Relaxed structures: Nb3VC2N2

The amount of Cl in Nb3VC2N2 was varied, by putting it in place of one C atom (next to 3 Nb and 3 V) in cells of 32 and 16 atoms. In each cell the atoms and the lattice relaxed.

Nb3VC2N2 (P3m1), relaxed in r2SCAN+rVV10 (VASP):
{"group": "P3m1", "cell": {"a": 2.954, "c": 11.209}, "sites": [["C", "1c", "2/3", "1/3", 0.011], ["C", "1c", "2/3", "1/3", 0.4967], ["N", "1c", "2/3", "1/3", 0.2406], ["N", "1c", "2/3", "1/3", 0.7532], ["Nb", "1a", 0, 0, 0.3694], ["Nb", "1a", 0, 0, 0.6234], ["Nb", "1a", 0, 0, 0.8821], ["V", "1a", 0, 0, 0.1236]]}

Cl substituting for C (next to 3 Nb and 3 V) in Nb3VC2N2 (P3m1), 12.5% Cl, relaxed in PBEsol (Quantum ESPRESSO):
{"group": "P3m1", "cell": {"a": 5.897, "c": 11.322}, "sites": [["C", "1a", 0, 0, 0.4968], ["C", "3d", 0.0018, 0.5009, 0.0102], ["C", "3d", 0.5008, 0.0015, 0.4967], ["Cl", "1a", 0, 0, 0.0148], ["N", "1a", 0, 0, 0.2443], ["N", "1a", 0, 0, 0.7514], ["N", "3d", 0.0018, 0.5009, 0.243], ["N", "3d", 0.5005, 0.0011, 0.7503], ["Nb", "1c", "2/3", "1/3", 0.3706], ["Nb", "1c", "2/3", "1/3", 0.6222], ["Nb", "1c", "2/3", "1/3", 0.8806], ["Nb", "3d", 0.166, 0.3319, 0.3711], ["Nb", "3d", 0.1662, 0.3324, 0.6217], ["Nb", "3d", 0.1732, 0.3463, 0.8741], ["V", "1c", "2/3", "1/3", 0.1251], ["V", "3d", 0.1802, 0.3605, 0.1309]]}

Cl substituting for C (next to 3 Nb and 3 V) in Nb3VC2N2 (P3m1), 12.5% Cl, relaxed in r2SCAN+rVV10 (VASP):
{"group": "P3m1", "cell": {"a": 5.931, "c": 11.383}, "sites": [["C", "1a", 0, 0, 0.4969], ["C", "3d", 0.0013, 0.5007, 0.0103], ["C", "3d", 0.5008, 0.0016, 0.4967], ["Cl", "1a", 0, 0, 0.0146], ["N", "1a", 0, 0, 0.2454], ["N", "1a", 0, 0, 0.751], ["N", "3d", 0.002, 0.501, 0.2433], ["N", "3d", 0.5004, 0.0009, 0.7503], ["Nb", "1c", "2/3", "1/3", 0.3712], ["Nb", "1c", "2/3", "1/3", 0.6216], ["Nb", "1c", "2/3", "1/3", 0.8806], ["Nb", "3d", 0.1657, 0.3315, 0.3716], ["Nb", "3d", 0.1661, 0.3322, 0.6211], ["Nb", "3d", 0.1735, 0.3471, 0.8737], ["V", "1c", "2/3", "1/3", 0.1244], ["V", "3d", 0.1821, 0.3642, 0.1311]]}

Cl substituting for C (next to 3 Nb and 3 V) in Nb3VC2N2 (P3m1), 25% Cl, spin-polarized, relaxed in PBEsol (Quantum ESPRESSO):
16
Lattice="2.9501 0 0 -1.475 2.5548 0 0 0 23.5089" pbc="T T T"
Cl 1.475 0.852 0.046
V 0 0 2.057
N 1.475 0.852 3.223
Nb 0 0 4.724
C 1.475 0.852 6.135
Nb 0 0 7.565
N 1.475 0.852 9.001
Nb 0 0 10.441
C 1.475 0.852 11.876
V 0 0 13.141
N 1.475 0.852 14.443
Nb 0 0 15.869
C 1.475 0.852 17.308
Nb 0 0 18.713
N 1.475 0.852 20.196
Nb 0 0 21.58
